Relaxed structures: La3Sn4

A uniaxial stress strained La3Sn4 along [010]. Positive strain is tensile. The atoms and the rest of the lattice relaxed, so that the only stress is the imposed one.

La3Sn4 (Cmcm), relaxed in PBE:
{"group": "Cmcm", "cell": {"a": 4.579, "b": 11.995, "c": 16.031}, "sites": [["La", "4c", 0, 0.0445, 0.25], ["La", "8f", 0, 0.3278, 0.0975], ["Sn", "4a", 0, 0, 0], ["Sn", "4c", 0, 0.2258, 0.75], ["Sn", "8f", 0, 0.3838, 0.6074]]}

La3Sn4 (Cmcm), -0.75% uniaxial strain along [010], relaxed in PBE:
{"group": "Cmcm", "cell": {"a": 4.594, "b": 11.905, "c": 16.05}, "sites": [["La", "4c", 0, 0.045, 0.75], ["La", "8f", 0, 0.3272, 0.5973], ["Sn", "4a", 0, 0, 0], ["Sn", "4c", 0, 0.2259, 0.25], ["Sn", "8f", 0, 0.3843, 0.1075]]}

La3Sn4 (Cmcm), -1.5% uniaxial strain along [010], relaxed in PBE:
{"group": "Cmcm", "cell": {"a": 4.608, "b": 11.815, "c": 16.073}, "sites": [["La", "4c", 0, 0.0454, 0.75], ["La", "8f", 0, 0.3265, 0.597], ["Sn", "4a", 0, 0, 0], ["Sn", "4c", 0, 0.226, 0.25], ["Sn", "8f", 0, 0.3849, 0.1076]]}

La3Sn4 (Cmcm), -2.25% uniaxial strain along [010], relaxed in PBE:
{"group": "Cmcm", "cell": {"a": 4.622, "b": 11.725, "c": 16.094}, "sites": [["La", "4c", 0, 0.0458, 0.75], ["La", "8f", 0, 0.3257, 0.5967], ["Sn", "4a", 0, 0, 0], ["Sn", "4c", 0, 0.2261, 0.25], ["Sn", "8f", 0, 0.3855, 0.1077]]}

La3Sn4 (Cmcm), -2.25% uniaxial strain along [010], other dimensions held, relaxed in PBE:
{"group": "Cmcm", "cell": {"a": 4.579, "b": 11.725, "c": 16.031}, "sites": [["La", "4c", 0, 0.0446, 0.75], ["La", "8f", 0, 0.3257, 0.5969], ["Sn", "4a", 0, 0, 0], ["Sn", "4c", 0, 0.2267, 0.25], ["Sn", "8f", 0, 0.3858, 0.1075]]}
